Relaxed structures: HfZrCu6

One point defect at a time was put into HfZrCu6: Cu vacancy (site 3 of 4); Cu vacancy (site 4 of 4); Zr vacancy. The perfect cell has 32 atoms. Its lattice was held, and the atoms relaxed.

HfZrCu6 (Pmm2), relaxed in r2SCAN:
{"group": "Pmm2", "cell": {"a": 4.409, "b": 5.641, "c": 4.514}, "sites": [["Cu", "1b", 0, 0.5, 0.0443], ["Cu", "1c", 0.5, 0, 0.6528], ["Cu", "2g", 0, 0.2546, 0.5055], ["Cu", "2h", 0.5, 0.2376, 0.1843], ["Hf", "1a", 0, 0, 0.001], ["Zr", "1d", 0.5, 0.5, 0.689]]}

HfZrCu6 (Pmm2), relaxed in PBEsol:
{"group": "Pmm2", "cell": {"a": 4.391, "b": 5.602, "c": 4.49}, "sites": [["Cu", "1b", 0, 0.5, 0.0417], ["Cu", "1c", 0.5, 0, 0.6543], ["Cu", "2g", 0, 0.2554, 0.5066], ["Cu", "2h", 0.5, 0.2384, 0.1835], ["Hf", "1a", 0, 0, 0.0026], ["Zr", "1d", 0.5, 0.5, 0.6877]]}

A neutral Cu vacancy (site 3 of 4) in HfZrCu6 (Pmm2), 32-atom cell, relaxed in r2SCAN:
31
Lattice="-4.4086 -5.6413 -4.514 4.4086 5.6413 -4.514 4.4086 -5.6413 4.514" pbc="T T T"
Cu 0 -1.648 -6.766
Cu -2.215 -4.307 -5.326
Cu 2.215 -4.307 -5.326
Cu 2.172 -1.437 -5.313
Cu 2.248 1.361 -5.332
Cu 0 -2.811 -4.575
Hf 0 -5.591 -4.445
Hf 4.409 -5.596 -4.294
Zr 2.411 -2.877 -3.035
Cu 2.175 -0.014 -3.026
Cu -2.147 -5.694 -2.858
Cu 2.147 -5.694 -2.858
Cu 0 -7.125 -2.303
Cu 0 -4.02 -2.289
Cu 0 -1.383 -2.318
Cu 4.409 -1.145 -2.286
Cu 4.409 1.436 -2.284
Cu 2.236 -7.078 -0.799
Cu 2.16 -4.281 -0.818
Cu 2.184 -1.268 -0.83
Cu 6.634 -1.268 -0.83
Cu 4.409 -2.808 -0.484
Cu 0 -8.486 -0.31
Hf 4.409 -5.545 -0.198
Cu 0 -2.748 -0.171
Hf 0 -5.632 -0.113
Zr 2.275 -2.854 1.373
Zr 6.542 -2.854 1.373
Zr 1.998 -8.519 1.479
Cu 2.234 -5.655 1.488
Cu 4.409 -4.417 2.264

A neutral Cu vacancy (site 3 of 4) in HfZrCu6 (Pmm2), 32-atom cell, relaxed in PBEsol:
31
Lattice="-4.3906 -5.602 -4.4895 4.3906 5.602 -4.4895 4.3906 -5.602 4.4895" pbc="T T T"
Cu 0 -1.633 -6.735
Cu -2.205 -4.273 -5.293
Cu 2.205 -4.273 -5.293
Cu 2.163 -1.431 -5.279
Cu 2.24 1.355 -5.297
Cu 0 -2.79 -4.545
Hf 0 -5.553 -4.43
Hf 4.391 -5.546 -4.276
Zr 2.402 -2.86 -3.011
Cu 2.165 -0.016 -3.014
Cu -2.138 -5.655 -2.849
Cu 2.138 -5.655 -2.849
Cu 0 -7.087 -2.303
Cu 0 -3.99 -2.281
Cu 0 -1.372 -2.308
Cu 4.391 -1.144 -2.284
Cu 4.391 1.425 -2.277
Cu 2.228 -7.033 -0.79
Cu 2.15 -4.247 -0.808
Cu 2.173 -1.265 -0.82
Cu 6.608 -1.265 -0.82
Cu 4.391 -2.79 -0.472
Cu 0 -8.419 -0.298
Hf 4.391 -5.506 -0.205
Cu 0 -2.728 -0.161
Hf 0 -5.593 -0.123
Zr 2.261 -2.836 1.374
Zr 6.52 -2.836 1.374
Zr 1.989 -8.462 1.478
Cu 2.225 -5.618 1.475
Cu 4.391 -4.373 2.242

A neutral Cu vacancy (site 4 of 4) in HfZrCu6 (Pmm2), 32-atom cell, relaxed in r2SCAN:
31
Lattice="-4.4086 -5.6413 -4.514 4.4086 5.6413 -4.514 4.4086 -5.6413 4.514" pbc="T T T"
Cu -0.015 -1.524 -6.795
Cu -2.204 -4.111 -5.364
Cu 2.204 -4.239 -5.34
Cu 2.204 -1.637 -5.326
Cu -0.024 -2.812 -4.614
Hf 0.185 0.053 -4.595
Hf 4.224 0.053 -4.595
Hf -4.368 -5.61 -4.486
Hf -0.041 -5.61 -4.486
Zr 2.204 2.77 -3.357
Cu 2.204 -5.726 -2.963
Zr 2.204 -2.824 -2.956
Zr -2.204 -2.926 -2.902
Cu 2.204 0.029 -2.875
Cu -2.204 -5.673 -2.687
Cu 0.015 -7.165 -2.281
Cu 0.046 -4.238 -2.297
Cu 4.363 -4.238 -2.297
Cu -0.034 -1.324 -2.319
Cu 4.442 -1.324 -2.319
Cu 4.398 1.459 -2.295
Cu 6.613 -1.135 -0.873
Cu 2.204 -7.101 -0.802
Cu 2.204 -4.512 -0.831
Cu 2.204 -1.211 -0.804
Cu 0.066 -2.761 -0.307
Cu 4.342 -2.761 -0.307
Cu 0.024 -8.454 -0.1
Zr 2.204 -2.865 1.3
Cu 2.204 -5.65 1.444
Cu 4.419 -4.182 2.219

A neutral Cu vacancy (site 4 of 4) in HfZrCu6 (Pmm2), 32-atom cell, relaxed in PBEsol:
31
Lattice="-4.3906 -5.602 -4.4895 4.3906 5.602 -4.4895 4.3906 -5.602 4.4895" pbc="T T T"
Cu -0.017 -1.513 -6.766
Cu 2.195 -4.211 -5.307
Cu -2.195 -4.084 -5.329
Cu 2.195 -1.622 -5.291
Cu -0.026 -2.79 -4.584
Hf 0.186 0.055 -4.577
Hf 4.205 0.055 -4.577
Hf -4.349 -5.569 -4.471
Hf -0.041 -5.569 -4.471
Zr 2.195 2.744 -3.33
Cu 2.195 -5.684 -2.953
Zr -2.195 -2.904 -2.881
Zr 2.195 -2.805 -2.941
Cu 2.195 0.02 -2.859
Cu -2.195 -5.629 -2.677
Cu 0.017 -7.115 -2.277
Cu 0.047 -4.2 -2.292
Cu 4.344 -4.2 -2.292
Cu -0.034 -1.323 -2.312
Cu 4.424 -1.323 -2.312
Cu 4.38 1.451 -2.289
Cu 6.586 -1.135 -0.863
Cu 2.195 -7.05 -0.796
Cu 2.195 -4.469 -0.823
Cu 2.195 -1.217 -0.792
Cu 0.065 -2.742 -0.291
Cu 4.325 -2.742 -0.291
Cu 0.026 -8.392 -0.094
Zr 2.195 -2.845 1.308
Cu 2.195 -5.612 1.432
Cu 4.401 -4.151 2.201

A neutral Zr vacancy in HfZrCu6 (Pmm2), 32-atom cell, relaxed in r2SCAN:
{"group": "Imm2", "cell": {"a": 8.817, "b": 11.283, "c": 9.028}, "sites": [["Cu", "4c", 0.2441, 0.5, 0.2701], ["Cu", "4c", 0.2494, 0, 0.2707], ["Cu", "4d", 0, 0.119, 0.3405], ["Cu", "4d", 0, 0.1487, 0.8414], ["Cu", "4d", 0, 0.2502, 0.5619], ["Cu", "4d", 0, 0.2529, 0.0815], ["Cu", "4d", 0, 0.3796, 0.3216], ["Cu", "4d", 0, 0.3865, 0.8575], ["Cu", "8e", 0.2381, 0.3854, 0.0136], ["Cu", "8e", 0.248, 0.3751, 0.4992], ["Hf", "8e", 0.25, 0.2437, 0.2542], ["Zr", "2a", 0, 0, 0.0788], ["Zr", "2a", 0, 0, 0.6075], ["Zr", "2b", 0, 0.5, 0.5943]]}

A neutral Zr vacancy in HfZrCu6 (Pmm2), 32-atom cell, relaxed in PBEsol:
{"group": "Imm2", "cell": {"a": 8.781, "b": 11.204, "c": 8.979}, "sites": [["Cu", "4c", 0.246, 0.5, 0.2693], ["Cu", "4c", 0.2494, 0, 0.2702], ["Cu", "4d", 0, 0.1204, 0.3399], ["Cu", "4d", 0, 0.1458, 0.8405], ["Cu", "4d", 0, 0.2506, 0.5638], ["Cu", "4d", 0, 0.2522, 0.0816], ["Cu", "4d", 0, 0.3802, 0.3214], ["Cu", "4d", 0, 0.3858, 0.8565], ["Cu", "8e", 0.2379, 0.3852, 0.0138], ["Cu", "8e", 0.2482, 0.376, 0.5002], ["Hf", "8e", 0.2498, 0.2558, 0.7548], ["Zr", "2a", 0, 0, 0.0801], ["Zr", "2a", 0, 0, 0.6038], ["Zr", "2b", 0, 0.5, 0.5937]]}
